Computed properties of HgI2Cl (P1)

The starting structure is a calculated one from the Alexandria database (agm002055173).

Method
HSE06+D3: hybrid DFT (VASP), gave the structure
r2SCAN+D3(BJ): meta-GGA DFT (our DFT code), relaxed for itself
PET-MAD-S 1.6+D3(BJ): machine-learned potential, relaxed for itself

Computing times, on virtual CPUs of a shared AMD EPYC server
Method | k-points | One run
HSE06+D3 (VASP) | 2×2×2 | not given
r2SCAN+D3(BJ) (our DFT code) | 4×4×4 | 2.3 min on 1 CPU
r2SCAN (VASP) | 4×4×4 | not given
SCAN+rVV10 (VASP) | 4×4×4 | not given
HSEsol (VASP) | 2×2×2 | not given
PET-MAD-S 1.6+D3(BJ) | n/a | under 1 s on 1 CPU
One run is the wall time to compute the 8-atom cell from scratch, at fixed geometry with those k-points, plus any analysis of its bands, orbitals and charges, which differs between methods. Semilocal runs correct the energies, forces and stresses of HSE06+D3 (VASP) for a coarse k-mesh, and a single run's time leaves them out.

Spin-orbit coupling is left out of the properties listed below, though the crystal holds Hg and I. The formation energy's elemental references include the I2 molecule. HSE06+D3 (VASP): In tests on layered crystals, this functional mostly had a layer's own lattice within 1%, but put the layers 2 to 3% too far apart. The HSE06+D3 k-mesh is coarse, which can put its gap about 0.1 eV off.

Structure
The crystal is triclinic (P1). Its primitive cell in POSCAR format:
HgI2Cl
1.0
7.0117 -0.013 -0.077
2.6104 6.8349 -0.0701
1.9377 3.1187 6.706
Cl I Hg
2 4 2
Direct
0.039 0.6228 0.1515
0.4681 0.0344 0.9564
0.3305 0.8158 0.5678
0.4953 0.3488 0.2988
0.9084 0.4 0.7543
0.867 0.079 0.4168
0.9852 0.9895 0.9695
0.3685 0.4056 0.7656

Properties
Property | HSE06+D3 | r2SCAN+D3(BJ) | PET-MAD-S 1.6+D3(BJ)
Band gap (eV) | 2.92 | 2.07 | n/a
Formation energy (eV/atom) | n/a | −0.603 | −0.605
Volume per atom (Å³) | 40.44 | 36.79 | 36.40
Bulk modulus (GPa) | n/a | n/a | 10
Harmonic-mean electron mass (m_e) | n/a | 0.879 | n/a

In HSE06+D3 the gap is indirect. rVV10 in our DFT code disagrees on the harmonic-mean electron mass, giving 0.519 m_e. Local-orbital LDA in the program SIESTA has no result, as it relaxes the crystal to another structure. Local-orbital LDA in the program CP2K has no result, as its relaxation didn't settle in 14 steps.

Stability
At 0 K, HSE06+D3 finds no imaginary vibration at the zone centre.